Trigonal Li3BaSr2P3 from first principles

Li3BaSr2P3 was built from LiSrP (P-6m2) by replacing 33.3% of the Sr by Ba in an ordered pattern.

How was it computed?
Structure relaxed by r2SCAN in our DFT code. Also run on that structure: the hybrid HSE06 (VASP). Relaxed separately: PBEsol (our DFT code).

Computing times, on virtual CPUs of a shared AMD EPYC server
Method | k-points | One run
r2SCAN (our DFT code) | 5×5×5 | 39 s on 1 CPU
PBEsol (our DFT code) | 5×5×5 | 18 s on 1 CPU
TPSS (Quantum ESPRESSO) | 5×5×5 | not given
HSE06 (VASP) | 3×3×3 | not given
DD-RSH-CAM (VASP) | 3×3×3 | not given
One run is the wall time to compute the 9-atom cell from scratch, at fixed geometry with those k-points, plus any analysis of its bands, orbitals and charges, which differs between methods. One run of DD-RSH-CAM (VASP) leaves out the run for its permittivity.

The formation energy's elemental references include orthorhombic P. A static permittivity above about 25 can be sensitive to the pseudopotential for Ba. Programs then differ by 10 to 40%, and two that agree can share an error.

Where are the atoms?
The crystal is trigonal (R32). Its primitive cell in fractional coordinates:
a, b, c = 6.133, 6.133, 6.133 Å; α, β, γ = 75.45°, 75.45°, 75.45°
Li 0.0014 0 0.9986
Li 0.332 0.3347 0.3333
Li 0.6667 0.6653 0.668
P 0.3384 0 0.6616
P 0.6667 0.3282 0.0051
P 0.9949 0.6718 0.3333
Ba 0.1667 0.5 0.8333
Sr 0.502 0.8354 0.1687
Sr 0.8313 0.1646 0.498

What is known of its stability?
At 0 K, r2SCAN finds no imaginary vibration at the zone centre. Its r2SCAN energy of mixing from LiSrP and LiBaP in the P-6m2 structure is +8 meV/atom.

What does the calculation predict?
Band gap (eV): r2SCAN gives 1.32, HSE06 gives 1.60, PBEsol gives 0.84
Formation energy (eV/atom): r2SCAN gives −1.063, PBEsol gives −0.919
Volume per atom (Å³): r2SCAN gives 23.52, PBEsol gives 22.71
Mean static permittivity: r2SCAN gives 19.4

In r2SCAN the gap is direct in this ordered cell; the valence edge is mainly P p. GAM in the program VASP disagrees on the formation energy, giving −0.463 eV/atom.